Relaxed structures: Pb2HfTiO6

Biaxial strain was applied to Pb2HfTiO6 in the (001) plane. Positive strain is tensile. Indices refer to the conventional cell of the ordered crystal (Pmm2). On the tetragonal axes of the simpler crystal in which Ti and Hf aren't told apart, (001) is of the type {001}. The atoms and the rest of the lattice relaxed, so that the only stress is the imposed one.

Pb2HfTiO6 (Pmm2), -1% biaxial strain in the (001) plane, relaxed in PBE (VASP):
{"group": "Pmm2", "cell": {"a": 4.013, "b": 7.932, "c": 4.383}, "sites": [["Hf", "1b", 0, 0.5, 0.8941], ["O", "1a", 0, 0, 0.4805], ["O", "1b", 0, 0.5, 0.4446], ["O", "1c", 0.5, 0, 0.972], ["O", "1d", 0.5, 0.5, 0.9797], ["O", "2g", 0, 0.2407, 0.9775], ["Pb", "2h", 0.5, 0.2429, 0.3358], ["Ti", "1a", 0, 0, 0.8823]]}

Pb2HfTiO6 (Pmm2), -2% biaxial strain in the (001) plane, relaxed in PBE (VASP):
{"group": "Pmm2", "cell": {"a": 3.973, "b": 7.851, "c": 4.523}, "sites": [["Hf", "1b", 0, 0.5, 0.8835], ["O", "1a", 0, 0, 0.489], ["O", "1b", 0, 0.5, 0.4521], ["O", "1c", 0.5, 0, 0.9738], ["O", "1d", 0.5, 0.5, 0.9846], ["O", "2g", 0, 0.2411, 0.9812], ["Pb", "2h", 0.5, 0.2436, 0.3288], ["Ti", "1a", 0, 0, 0.8772]]}

Pb2HfTiO6 (Pmm2), -3% biaxial strain in the (001) plane, relaxed in PBE (VASP):
{"group": "Pmm2", "cell": {"a": 3.932, "b": 7.771, "c": 4.696}, "sites": [["Hf", "1b", 0, 0.5, 0.8738], ["O", "1a", 0, 0, 0.4991], ["O", "1b", 0, 0.5, 0.4616], ["O", "1c", 0.5, 0, 0.9753], ["O", "1d", 0.5, 0.5, 0.9883], ["O", "2g", 0, 0.2416, 0.9845], ["Pb", "2h", 0.5, 0.2442, 0.3203], ["Ti", "1a", 0, 0, 0.8723]]}

Pb2HfTiO6 (Pmm2), -3% biaxial strain in the (001) plane, other dimensions held, relaxed in PBE (VASP):
{"group": "Pmm2", "cell": {"a": 3.932, "b": 7.771, "c": 4.287}, "sites": [["Hf", "1b", 0, 0.5, 0.8941], ["O", "1a", 0, 0, 0.4659], ["O", "1b", 0, 0.5, 0.4348], ["O", "1c", 0.5, 0, 0.9652], ["O", "1d", 0.5, 0.5, 0.983], ["O", "2g", 0, 0.2403, 0.9762], ["Pb", "2h", 0.5, 0.2424, 0.3517], ["Ti", "1a", 0, 0, 0.8812]]}
